Computed properties of BaCrPO6 (P312)

This crystal was modelled from BaMoSbO6 (P312) by replacing Sb by P, then replacing Mo by Cr.

How was it computed?
The geometry is from r2SCAN (VASP, 520 eV cutoff) under symmetry constraints. Single-point runs followed with the hybrid HSE06 (VASP). Values from PBEsol (VASP) follow a separate relaxation.

Computing times, on virtual CPUs of a shared Intel Xeon server
Method | k-points | One run
r2SCAN (VASP) | 7×7×6 | not given
PBEsol (VASP) | 7×7×6 | not given
SCAN (VASP) | 7×7×6 | not given
PBE0 (Quantum ESPRESSO) | 4×4×3 | 24 min on 16 CPUs
HSE06 (VASP) | 6×6×6 | not given
PBEsol+DMFT (w2dynamics) | 10×10×8 | not given
One run is the wall time to compute the 9-atom cell from scratch, at fixed geometry with those k-points, plus any analysis of its bands, orbitals and charges, which differs between methods. HSE06 (VASP) takes its exact exchange from every second k-point along each axis. DMFT's k-points and times are for primitive cells, which can have fewer atoms, and one run covers its bands and all the iterations of its loop.

The formation energy's elemental references include orthorhombic P. The spins were started parallel, and another order may lie lower.

Where are the atoms?
The crystal is trigonal, P312 (No. 149), with a = 4.814 Å, c = 5.725 Å. Its sites are O 6l (0.6130, 0.0235, 0.325); Cr 1d (1/3, 2/3, 1/2); P 1f (2/3, 1/3, 1/2); Ba 1a (0, 0, 0). Ba has 6 O at 2.67 Å; Cr has 6 O at 1.86 Å; P has 6 O at 1.71 Å.

What does the calculation predict?
Property | r2SCAN | HSE06 | PBEsol
Band gap (eV) | 0.52 | 2.04 | 0.21
Formation energy (eV/atom) | −2.366 | n/a | −2.313
Spin moment per atom (μB) | 0.11 | 0.11 | 0.11
Volume per atom (Å³) | 12.77 | n/a | 12.60
Bulk modulus (GPa) | 126 | n/a | 122
Harmonic-mean electron mass (m_e) | 2.204 | n/a | n/a

In r2SCAN the valence edge is mainly O p and Cr d; the conduction edge is mainly Cr d. PBE0 typically makes a semiconductor's gap 0.5 eV too wide. The hybrid PBE0 in the program Quantum ESPRESSO disagrees on the band gap, giving 2.79 eV. Dynamical mean-field theory (PBEsol+DMFT in w2dynamics; U = 5.7 eV and J = 0.7 eV on Cr d; a static U of 8 eV on O p and 2 eV on P p) describes the paramagnet at 600 K. Such results depend on U and J, and some true Mott insulators stay metals. The paramagnet is a metal whose quasiparticles are damped, so its mass enhancement is rough. It has a mass enhancement of 3.2 and unscreened d moments of up to 1.1 μB.

What is known of its stability?
At 0 K, PBEsol finds no imaginary vibration at the zone centre.